La2Co2CSi2 (C2/m)

This crystal was modelled from La2Mn2CGe2 (C2/m) by replacing Ge by Si, then replacing Mn by Co.

Method
We optimised the atoms and lattice with plane-wave r2SCAN in VASP, keeping the symmetry. We then ran BEEF-vdW (VASP) on the result. For comparison we relaxed it with PBEsol (Quantum ESPRESSO) and the machine-learned potential PET-OMat-S.

Computing times, on virtual CPUs of a shared Intel Xeon server
Method | k-points | One run
r2SCAN (VASP) | 10×10×6 | not given
PBEsol (Quantum ESPRESSO) | 10×10×6 | 6.3 min on 8 CPUs
BEEF-vdW (VASP) | 10×10×6 | not given
PET-OMat-S | n/a | under 1 s on 1 CPU
One run is the wall time to compute the 7-atom cell from scratch, at fixed geometry with those k-points, plus any analysis of its bands, orbitals and charges, which differs between methods.

The properties listed below are for a state with no moment on Co. The formation energy's elemental references include diamond-cubic C. BEEF-vdW is a GGA with nonlocal correlation for dispersion forces, fitted with surface chemistry in mind. The density of states is a broadened average over interpolated bands, and can be 20% or more from the value at the Fermi level itself.

Properties
Property | Method and value
Formation energy (eV/atom) | r2SCAN gives −0.603, PBEsol gives −0.622, PET-OMat-S gives −0.612
Volume per atom (Å³) | r2SCAN gives 17.62, PBEsol gives 16.94, PET-OMat-S gives 17.75
Bulk modulus (GPa) | PET-OMat-S gives 94
Density of states at E_F (states/eV per atom) | r2SCAN gives 0.58, PBEsol gives 0.64, BEEF-vdW gives 0.66

It has no band gap in r2SCAN.

Stability
At 0 K, PET-OMat-S finds no imaginary vibration in a supercell of 56 atoms.

Structure
The crystal is monoclinic, C2/m (No. 12), with a = 10.951 Å, b = 3.964 Å, c = 7.092 Å, β = 126.8°. Its sites are C 2a (0, 0, 0); Co 4i (0.1848, 0, 0.068); Si 4i (0.1924, 0, 0.755); La 4i (0.5604, 0, 0.311).